Relaxed structures: Fe3Co4Al

In Fe3Co4Al, one Al atom in 4 was replaced by Ga, Cd or Sn. All runs used one cell of 32 atoms, in which the atoms and the lattice relaxed.

Fe3Co4Al (P4/mmm), spin-polarized, relaxed in r2SCAN:
{"group": "P4/mmm", "cell": {"a": 4.013, "c": 5.682}, "sites": [["Al", "1d", 0.5, 0.5, 0.5], ["Co", "4i", 0, 0.5, 0.2444], ["Fe", "1a", 0, 0, 0], ["Fe", "1b", 0, 0, 0.5], ["Fe", "1c", 0.5, 0.5, 0]]}

Ga substituting for Al in Fe3Co4Al (P4/mmm), 1 in 4, spin-polarized, relaxed in r2SCAN:
{"group": "I4/mmm", "cell": {"a": 8.027, "c": 11.367}, "sites": [["Al", "2a", 0, 0, 0], ["Al", "4c", 0, 0.5, 0], ["Co", "16n", 0, 0.2499, 0.1277], ["Co", "16n", 0, 0.2505, 0.372], ["Fe", "4d", 0, 0.5, 0.25], ["Fe", "4e", 0, 0, 0.2497], ["Fe", "8f", 0.25, 0.25, 0.25], ["Fe", "8h", 0.2497, 0.2497, 0], ["Ga", "2b", 0, 0, 0.5]]}

Ga substituting for Al in Fe3Co4Al (P4/mmm), 1 in 4, spin-polarized, relaxed in PBEsol:
{"group": "I4/mmm", "cell": {"a": 7.942, "c": 11.252}, "sites": [["Al", "2a", 0, 0, 0], ["Al", "4c", 0, 0.5, 0], ["Co", "16n", 0, 0.2499, 0.1273], ["Co", "16n", 0, 0.2503, 0.3726], ["Fe", "4d", 0, 0.5, 0.25], ["Fe", "4e", 0, 0, 0.2496], ["Fe", "8f", 0.25, 0.25, 0.25], ["Fe", "8h", 0.2496, 0.2496, 0], ["Ga", "2b", 0, 0, 0.5]]}

Cd substituting for Al in Fe3Co4Al (P4/mmm), 1 in 4, spin-polarized, relaxed in r2SCAN:
{"group": "I4/mmm", "cell": {"a": 8.05, "c": 11.454}, "sites": [["Al", "2a", 0, 0, 0], ["Al", "4c", 0, 0.5, 0], ["Cd", "2b", 0, 0, 0.5], ["Co", "16n", 0, 0.249, 0.1273], ["Co", "16n", 0, 0.2567, 0.3683], ["Fe", "4d", 0, 0.5, 0.25], ["Fe", "4e", 0, 0, 0.2489], ["Fe", "8f", 0.25, 0.25, 0.25], ["Fe", "8h", 0.2489, 0.2489, 0]]}

Cd substituting for Al in Fe3Co4Al (P4/mmm), 1 in 4, spin-polarized, relaxed in PBEsol:
{"group": "I4/mmm", "cell": {"a": 7.979, "c": 11.32}, "sites": [["Al", "2a", 0, 0, 0], ["Al", "4c", 0, 0.5, 0], ["Cd", "2b", 0, 0, 0.5], ["Co", "16n", 0, 0.249, 0.127], ["Co", "16n", 0, 0.257, 0.3687], ["Fe", "4d", 0, 0.5, 0.25], ["Fe", "4e", 0, 0, 0.2493], ["Fe", "8f", 0.25, 0.25, 0.25], ["Fe", "8h", 0.2489, 0.2489, 0]]}

Sn substituting for Al in Fe3Co4Al (P4/mmm), 1 in 4, spin-polarized, relaxed in r2SCAN:
{"group": "I4/mmm", "cell": {"a": 8.078, "c": 11.456}, "sites": [["Al", "2a", 0, 0, 0], ["Al", "4c", 0, 0.5, 0], ["Co", "16n", 0, 0.2496, 0.1275], ["Co", "16n", 0, 0.2553, 0.3693], ["Fe", "4d", 0, 0.5, 0.25], ["Fe", "4e", 0, 0, 0.2472], ["Fe", "8f", 0.25, 0.25, 0.25], ["Fe", "8h", 0.2472, 0.2472, 0], ["Sn", "2b", 0, 0, 0.5]]}

Sn substituting for Al in Fe3Co4Al (P4/mmm), 1 in 4, spin-polarized, relaxed in PBEsol:
{"group": "I4/mmm", "cell": {"a": 7.984, "c": 11.347}, "sites": [["Al", "2a", 0, 0, 0], ["Al", "4c", 0, 0.5, 0], ["Co", "16n", 0, 0.2497, 0.1272], ["Co", "16n", 0, 0.2559, 0.3695], ["Fe", "4d", 0, 0.5, 0.25], ["Fe", "4e", 0, 0, 0.2473], ["Fe", "8f", 0.25, 0.25, 0.25], ["Fe", "8h", 0.247, 0.247, 0], ["Sn", "2b", 0, 0, 0.5]]}
